Relaxed structures: TlCl

Biaxial strain was applied to TlCl in the (100) plane. Positive strain is tensile. The atoms and the rest of the lattice relaxed, so that the only stress is the imposed one.

TlCl (Cmcm), relaxed in PBEsol (VASP):
{"group": "Cmcm", "cell": {"a": 4.192, "b": 11.881, "c": 4.664}, "sites": [["Cl", "4c", 0, 0.1399, 0.25], ["Tl", "4c", 0, 0.3879, 0.25]]}

TlCl (Cmcm), -0.5% biaxial strain in the (100) plane, relaxed in PBEsol (VASP):
{"group": "Cmcm", "cell": {"a": 4.214, "b": 11.825, "c": 4.64}, "sites": [["Cl", "4c", 0, 0.1396, 0.25], ["Tl", "4c", 0, 0.3881, 0.25]]}

TlCl (Cmcm), +0.5% biaxial strain in the (100) plane, relaxed in PBEsol (VASP):
{"group": "Cmcm", "cell": {"a": 4.169, "b": 11.943, "c": 4.687}, "sites": [["Cl", "4c", 0, 0.1403, 0.25], ["Tl", "4c", 0, 0.3875, 0.25]]}

TlCl (Cmcm), +1% biaxial strain in the (100) plane, relaxed in PBEsol (VASP):
{"group": "Cmcm", "cell": {"a": 4.148, "b": 12.003, "c": 4.71}, "sites": [["Cl", "4c", 0, 0.1407, 0.25], ["Tl", "4c", 0, 0.3872, 0.25]]}

TlCl (Cmcm), +1% biaxial strain in the (100) plane, other dimensions held, relaxed in PBEsol (VASP):
{"group": "Cmcm", "cell": {"a": 4.19, "b": 12.003, "c": 4.71}, "sites": [["Cl", "4c", 0, 0.1402, 0.25], ["Tl", "4c", 0, 0.3865, 0.25]]}
